Nd3Mn6Al2 (I-42m)

The starting structure is that of Y3Ni6Ga2 (Im-3m), with Y replaced by Nd, Ni replaced by Mn, and Ga replaced by Al.

VASP relaxed the atoms and the lattice in PBE, with PBE PAW potentials (Al, Mn_pv, Nd_3), a 520 eV cutoff, Gaussian smearing of 0.1 eV and 4×4×4 k-points along the computed cell's own vectors. The spins are collinear and spin–orbit coupling is left out, so no moment has an orbital part. An atom's moment is the part within a sphere round it, so the atoms' moments needn't add up to the cell's. In a test, such moments on V to Ni lay typically 0.2 to 0.4 μB from measured ordered moments. In a test, a search of spin orders like the one below ended with antiparallel spins for three in four known antiferromagnets, and with parallel ones for seven in eight ferromagnets.

Computing times, on virtual CPUs of a shared Intel Xeon server
Method | k-points | Work | Runs | Total CPU time
PBE (VASP) | 4×4×4 | 1 cell of 22 atoms, relaxed | 9 | 10 h
A total includes any relaxation, mostly from another method's geometry, and further runs for band edges, spin states, other properties or references, whose cells and meshes can differ.

The 4f electrons of Nd are frozen in the core, as in Nd³⁺, so no computed moment includes theirs. By Hund's rules the free ion has 3.27 μB, from spin and orbit together, and a crystal's field can lower that. The PBE formation energy is against the pure elements, each relaxed by the same method, and has no fitted corrections. In a test on known compounds, such values lay typically 0.05 eV per atom from measured enthalpies, and over 0.18 in one case of ten. It doesn't show whether the crystal is stable against other compounds.

The crystal is tetragonal (I-42m). Its 22-atom cell in fractional coordinates:
a, b, c = 8.156, 8.156, 8.156 Å; α, β, γ = 109.08°, 109.67°, 109.67°
Al 0 0.0115 0.5053
Al 0 0.5053 0.0115
Al 0.4938 0.9885 0.9885
Al 0.5062 0.4947 0.4947
Mn 0.3456 0.3412 0.6797
Mn 0.6544 0.9956 0.3341
Mn 0 0.6578 0.3513
Mn 0.6544 0.3341 0.9956
Mn 0.3456 0.6797 0.3412
Mn 0 0.3513 0.6578
Mn 0.3385 0.6588 0.0044
Mn 0.3385 0.0044 0.6588
Mn 0.6936 0.3422 0.3422
Mn 0.6615 0.6659 0.3203
Mn 0.6615 0.3203 0.6659
Mn 0.3064 0.6487 0.6487
Nd 0.721 0.721 0
Nd 0.279 0 0.279
Nd 0 0.2621 0.2621
Nd 0.279 0.279 0
Nd 0.721 0 0.721
Nd 0 0.7379 0.7379

Spin moments in μB, without the 4f electrons of Nd, in the same order of atoms:
PBE: −0.02 −0.02 0.02 0.02 3.03 3.03 3.15 3.03 3.03 3.15 −3.03 −3.03 −3.15 −3.03 −3.03 −3.15 0.00 0.00 −0.21 0.00 0.00 0.21

Property | Method and value
Net spin moment of the 22-atom cell, without the 4f electrons of Nd | PBE gives 0.00 μB
Formation energy | PBE gives 0.001 eV/atom
Volume | PBE gives 18.99 Å³ per atom

In PBE the state given has antiparallel spins that cancel, and no gap or one of under 0.1 eV. Its spins started with sizes of 4 μB on Mn. The crystal was first relaxed from a start with parallel spins, and two other patterns of signs were then tried at that geometry. The lower lay 17 meV per atom of Mn below the first state, so it was relaxed in its turn and is the one given. The first had parallel spins, with a net moment of 33.25 μB for this cell. An order that wasn't tried may lie lower. The relaxation kept the symmetry of the atoms and their starting spins. Any distortions of under 0.02 Å were then averaged out. The crystal started in the space group Im-3m and ended in I-42m. That change may belong to this one state at 0 K, and need not be seen in a sample.